Tetragonal Hf4Ni3As8 from first principles

The starting structure is Materials Project mp-1224437.

VASP relaxed the atoms and the lattice in PBE, with PBE PAW potentials (Ni_pv, As, Hf_pv), a 520 eV cutoff, Gaussian smearing of 0.1 eV and 7×7×2 k-points along the computed cell's own vectors. The spins are collinear and spin–orbit coupling is left out, so no moment has an orbital part. An atom's moment is the part within a sphere round it, so the atoms' moments needn't add up to the cell's.

Computing times, on virtual CPUs of a shared Intel Xeon server
Method | k-points | Work | Runs | Total CPU time
PBE (VASP) | 7×7×2 | 1 cell of 15 atoms, relaxed | 5 | 2.6 h
A total includes any relaxation, mostly from another method's geometry, and further runs for band edges, spin states, other properties or references, whose cells and meshes can differ.

The PBE formation energy is against the pure elements, each relaxed by the same method, and has no fitted corrections. In a test on known compounds, such values lay typically 0.05 eV per atom from measured enthalpies, and over 0.18 in one case of ten. It doesn't show whether the crystal is stable against other compounds.

Property | Method and value
Net spin moment of the 15-atom cell | PBE gives 0.00 μB
Formation energy | PBE gives −0.668 eV/atom
Volume | PBE gives 16.96 Å³ per atom

In PBE the state given has no atom with a moment of 0.1 μB or more, and no gap or one of under 0.1 eV. Its spins started with sizes of 1.5 μB on Ni. The crystal was first relaxed from a start with parallel spins, and two other patterns of signs were then tried at that geometry. Both ended with much the same moments as the first. An order that wasn't tried may lie lower. The relaxation kept the symmetry of the atoms and their starting spins. Any distortions of under 0.02 Å were then averaged out.

The crystal is tetragonal (P-4m2). Its 15-atom cell in extended XYZ format, in Å:
15
Lattice="3.8198 0 0 0 3.8198 0 0 0 17.4348" pbc="T T T"
Ni 0 0 8.717
Ni 1.91 1.91 0
Ni 1.91 1.91 8.717
As 1.91 0 16.156
As 1.91 0 7.266
As 0 1.91 1.279
As 0 1.91 10.169
As 0 0 13.153
As 0 0 4.282
As 1.91 1.91 13.159
As 1.91 1.91 4.276
Hf 1.91 0 2.145
Hf 1.91 0 11.012
Hf 0 1.91 15.29
Hf 0 1.91 6.423

Spin moments in μB, in the same order of atoms:
PBE: 0.00 0.00 0.00 0.00 0.00 0.00 0.00 0.00 0.00 0.00 0.00 0.00 0.00 0.00 0.00